Relaxed structures: K2PtBr6

Films of K2PtBr6 with (111) faces were cut to different thicknesses. Each has the bulk's composition, and bare surfaces. The in-plane lattice was held at the bulk's, and all atoms relaxed.

The (111) surface of K2PtBr6 (Fm-3m), 6.1 Å film, relaxed in r2SCAN (VASP):
9
Lattice="7.3338 0 0 -3.6669 6.3513 0 0 0 16.0508" pbc="T T F"
Br -1.755 3.221 6.581
Br 1.755 3.221 6.581
Br 0 6.261 6.581
K 0 0 6.903
Pt 0 4.234 8.025
K 3.667 2.117 9.148
Br 0 2.207 9.47
Br -1.755 5.248 9.47
Br 1.755 5.248 9.47

The (111) surface of K2PtBr6 (Fm-3m), 6.1 Å film, relaxed in PBE (VASP):
9
Lattice="7.4735 0 0 -3.7367 6.4722 0 0 0 16.0508" pbc="T T F"
Br -1.766 3.295 6.569
Br 1.766 3.295 6.569
Br 0 6.354 6.569
K 0 0 6.931
Pt 0 4.315 8.025
K 3.737 2.157 9.12
Br 0 2.276 9.482
Br -1.766 5.334 9.482
Br 1.766 5.334 9.482

The (111) surface of K2PtBr6 (Fm-3m), 12.2 Å film, relaxed in r2SCAN (VASP):
18
Lattice="7.3338 0 0 -3.6669 6.3513 0 0 0 22.1525" pbc="T T F"
Br -1.767 3.214 6.645
Br 1.767 3.214 6.645
Br 0 6.274 6.645
K 0 0 6.939
Pt 0 4.234 8.06
K 3.667 2.117 9.514
Br 0 2.218 9.522
Br -1.746 5.242 9.522
Br 1.746 5.242 9.522
Br 1.921 1.109 12.63
Br 5.413 1.109 12.63
Br 3.667 4.133 12.63
K 0 4.234 12.639
Pt 3.667 2.117 14.092
K 0 0 15.213
Br 3.667 0.077 15.507
Br 1.9 3.137 15.507
Br 5.433 3.137 15.507

The (111) surface of K2PtBr6 (Fm-3m), 12.2 Å film, relaxed in PBE (VASP):
18
Lattice="7.4735 0 0 -3.7367 6.4722 0 0 0 22.1525" pbc="T T F"
Br -1.777 3.289 6.575
Br 1.777 3.289 6.575
Br 0 6.366 6.575
K 0 0 6.898
Pt 0 4.315 8.003
K 3.737 2.157 9.444
Br 0 2.284 9.473
Br -1.759 5.33 9.473
Br 1.759 5.33 9.473
Br 1.978 1.142 12.679
Br 5.496 1.142 12.679
Br 3.737 4.188 12.679
K 0 4.315 12.708
Pt 3.737 2.157 14.149
K 0 0 15.254
Br 3.737 0.106 15.577
Br 1.96 3.183 15.577
Br 5.513 3.183 15.577

The (111) surface of K2PtBr6 (Fm-3m), 18.3 Å film, relaxed in r2SCAN (VASP):
27
Lattice="7.3338 0 0 -3.6669 6.3513 0 0 0 28.2541" pbc="T T F"
Br -1.767 3.214 6.711
Br 1.767 3.214 6.711
Br 0 6.274 6.711
K 0 0 7.005
Pt 0 4.234 8.125
K 3.667 2.117 9.589
Br 0 2.218 9.587
Br -1.746 5.242 9.587
Br 1.746 5.242 9.587
Br 1.912 1.104 12.693
Br 5.422 1.104 12.693
Br 3.667 4.144 12.693
K 0 4.234 12.657
Pt 3.667 2.117 14.127
K 0 0 15.597
Br 3.667 0.091 15.561
Br 1.912 3.13 15.561
Br 5.422 3.13 15.561
Br 0 2.016 18.667
K 3.667 2.117 18.665
Br -1.921 5.343 18.667
Br 1.921 5.343 18.667
Pt 0 0 20.129
K 0 4.234 21.249
Br 1.767 1.02 21.543
Br 5.567 1.02 21.543
Br 3.667 4.311 21.543

The (111) surface of K2PtBr6 (Fm-3m), 18.3 Å film, relaxed in PBE (VASP):
27
Lattice="7.4735 0 0 -3.7367 6.4722 0 0 0 28.2541" pbc="T T F"
Br -1.777 3.289 6.583
Br 1.777 3.289 6.583
Br 0 6.367 6.583
K 0 0 6.903
Pt 0 4.315 8.01
K 3.737 2.157 9.482
Br 0 2.284 9.48
Br -1.759 5.33 9.48
Br 1.759 5.33 9.48
K 0 4.315 12.638
Br 1.969 1.137 12.683
Br 5.505 1.137 12.683
Br 3.737 4.199 12.683
Pt 3.737 2.157 14.127
K 0 0 15.616
Br 3.737 0.116 15.571
Br 1.969 3.178 15.571
Br 5.505 3.178 15.571
Br 0 2.031 18.774
K 3.737 2.157 18.772
Br -1.978 5.457 18.774
Br 1.978 5.457 18.774
Pt 0 0 20.244
K 0 4.315 21.351
Br 1.777 1.026 21.671
Br 5.696 1.026 21.671
Br 3.737 4.42 21.671
